Relaxed structures: BiTeCl

A uniaxial stress strained BiTeCl along [0001]. Positive strain is tensile. Indices refer to the conventional cell of the ordered crystal (P63mc). The atoms and the rest of the lattice relaxed, so that the only stress is the imposed one.

BiTeCl (P63mc), relaxed in r2SCAN+D3(BJ) (our DFT code):
{"group": "P6_3mc", "cell": {"a": 4.262, "c": 12.638}, "sites": [["Bi", "2b", "1/3", "2/3", 0.1375], ["Cl", "2a", 0, 0, 0.0055], ["Te", "2b", "1/3", "2/3", 0.7751]]}

BiTeCl (P63mc), relaxed in rVV10 (our DFT code):
{"group": "P6_3mc", "cell": {"a": 4.331, "c": 12.414}, "sites": [["Bi", "2b", "1/3", "2/3", 0.1378], ["Cl", "2a", 0, 0, 0.0003], ["Te", "2b", "1/3", "2/3", 0.78]]}

BiTeCl (P63mc), -0.75% uniaxial strain along [0001], relaxed in r2SCAN+D3(BJ) (our DFT code):
{"group": "P6_3mc", "cell": {"a": 4.269, "c": 12.542}, "sites": [["Bi", "2b", "1/3", "2/3", 0.1374], ["Cl", "2a", 0, 0, 0.0049], ["Te", "2b", "1/3", "2/3", 0.7757]]}

BiTeCl (P63mc), -0.75% uniaxial strain along [0001], relaxed in rVV10 (our DFT code):
{"group": "P6_3mc", "cell": {"a": 4.339, "c": 12.321}, "sites": [["Bi", "2b", "1/3", "2/3", 0.1378], ["Cl", "2a", 0, 0, 0.4999], ["Te", "2b", "1/3", "2/3", 0.7805]]}

BiTeCl (P63mc), +0.75% uniaxial strain along [0001], relaxed in r2SCAN+D3(BJ) (our DFT code):
{"group": "P6_3mc", "cell": {"a": 4.257, "c": 12.731}, "sites": [["Bi", "2b", "1/3", "2/3", 0.1375], ["Cl", "2a", 0, 0, 0.006], ["Te", "2b", "1/3", "2/3", 0.7745]]}

BiTeCl (P63mc), +0.75% uniaxial strain along [0001], relaxed in rVV10 (our DFT code):
{"group": "P6_3mc", "cell": {"a": 4.323, "c": 12.507}, "sites": [["Bi", "2b", "1/3", "2/3", 0.1378], ["Cl", "2a", 0, 0, 0.0008], ["Te", "2b", "1/3", "2/3", 0.7794]]}

BiTeCl (P63mc), +1.5% uniaxial strain along [0001], relaxed in r2SCAN+D3(BJ) (our DFT code):
{"group": "P6_3mc", "cell": {"a": 4.252, "c": 12.826}, "sites": [["Bi", "2b", "1/3", "2/3", 0.1376], ["Cl", "2a", 0, 0, 0.0067], ["Te", "2b", "1/3", "2/3", 0.7739]]}

BiTeCl (P63mc), +1.5% uniaxial strain along [0001], relaxed in rVV10 (our DFT code):
{"group": "P6_3mc", "cell": {"a": 4.315, "c": 12.6}, "sites": [["Bi", "2b", "1/3", "2/3", 0.1378], ["Cl", "2a", 0, 0, 0.0014], ["Te", "2b", "1/3", "2/3", 0.7789]]}

BiTeCl (P63mc), +1.5% uniaxial strain along [0001], relaxed in LDA (GPAW):
{"group": "P6_3mc", "cell": {"a": 4.179, "c": 12.216}, "sites": [["Bi", "2b", "1/3", "2/3", 0.1371], ["Cl", "2a", 0, 0, 0.0008], ["Te", "2b", "1/3", "2/3", 0.7802]]}

BiTeCl (P63mc), +1.5% uniaxial strain along [0001], other dimensions held, relaxed in r2SCAN+D3(BJ) (our DFT code):
{"group": "P6_3mc", "cell": {"a": 4.262, "c": 12.826}, "sites": [["Bi", "2b", "1/3", "2/3", 0.1375], ["Cl", "2a", 0, 0, 0.0071], ["Te", "2b", "1/3", "2/3", 0.7735]]}

BiTeCl (P63mc), +1.5% uniaxial strain along [0001], other dimensions held, relaxed in rVV10 (our DFT code):
{"group": "P6_3mc", "cell": {"a": 4.33, "c": 12.6}, "sites": [["Bi", "2b", "1/3", "2/3", 0.1378], ["Cl", "2a", 0, 0, 0.002], ["Te", "2b", "1/3", "2/3", 0.7784]]}
